Relaxed structures: TiRu

In TiRu, one Ru atom in 16 was replaced by Be or Er. All runs used one cell of 32 atoms, in which the atoms and the lattice relaxed.

Be substituting for Ru in TiRu (Pm-3m), 1 in 16, relaxed in PBEsol:
{"group": "Fm-3m", "cell": {"a": 12.167}, "sites": [["Be", "4a", 0, 0, 0], ["Ru", "4b", 0, 0, 0.5], ["Ru", "8c", 0.25, 0.25, 0.25], ["Ru", "24d", 0, 0.25, 0.25], ["Ru", "24e", 0, 0, 0.248], ["Ti", "32f", 0.1246, 0.1246, 0.1246], ["Ti", "32f", 0.1251, 0.1251, 0.3749]]}

Er substituting for Ru in TiRu (Pm-3m), 1 in 16, spin-polarized, relaxed in PBEsol:
{"group": "Fm-3m", "cell": {"a": 12.273}, "sites": [["Er", "4a", 0, 0, 0], ["Ru", "4b", 0, 0, 0.5], ["Ru", "8c", 0.25, 0.25, 0.25], ["Ru", "24d", 0, 0.25, 0.25], ["Ru", "24e", 0, 0, 0.251], ["Ti", "32f", 0.1234, 0.1234, 0.3766], ["Ti", "32f", 0.1293, 0.1293, 0.1293]]}
